Trigonal BaZrS3 from first principles

This crystal was built from PbZrS3 (R3m; itself made from BaHfS3 by substitution) by replacing Pb by Ba.

How was it computed?
The geometry is from PBEsol (VASP, 500 eV cutoff) under symmetry constraints. Single-point runs followed with G0W0@PBE (VASP). Values from the machine-learned potential PET-OMat-S follow a separate relaxation.

Computing times, on virtual CPUs of a shared Intel Xeon (Granite Rapids) server
Method | k-points | One run
PBEsol (VASP) | 5×5×5 | not given
r2SCAN+SOC (our DFT code) | 5×5×5 | 69 s on 1 CPU
HSE06@PBE (GPAW) | 3×3×3 | not given
G0W0@PBE (VASP) | 2×2×2 | not given
PET-OMat-S | n/a | under 1 s on 1 CPU
One run is the wall time to compute the 5-atom cell from scratch, at fixed geometry with those k-points, plus any analysis of its bands, orbitals and charges, which differs between methods.

A machine-learned potential finds that this structure, once disturbed, distorts and gains at least 33 meV per atom. The G0W0@PBE gap is rough, as its k-mesh is coarse. The formation energy's elemental references include the S8 molecule.

Where are the atoms?
data_BaZrS3
_symmetry_space_group_name_H-M 'R3m'
_symmetry_Int_Tables_number 160
_cell_length_a 7.046
_cell_length_b 7.046
_cell_length_c 8.643
_cell_angle_alpha 90
_cell_angle_beta 90
_cell_angle_gamma 120
loop_
_atom_site_label
_atom_site_fract_x
_atom_site_fract_y
_atom_site_fract_z
S1 0.5028 0.0056 0.0166
Zr1 0 0 0.5028
Ba1 0 0 0.0041

What does the calculation predict?
Band gap (eV): PBEsol gives 0.48, G0W0@PBE gives 1.06
Formation energy (eV/atom): PBEsol gives −1.844, PET-OMat-S gives −1.799
Volume per atom (Å³): PBEsol gives 24.77, PET-OMat-S gives 25.78
Harmonic-mean electron mass (m_e): PBEsol gives 0.273

In PBEsol the gap is indirect; the valence edge is mainly S p; the conduction edge is mainly Zr d. The hybrid HSE06@PBE in the program GPAW disagrees on the band gap, giving 1.53 eV.

What has been measured?
A sample of this composition has been made, with a cell that fits Pnma (Niu et al., 2016).

What is known of its stability?
At 0 K, PET-OMat-S finds it unstable against strain.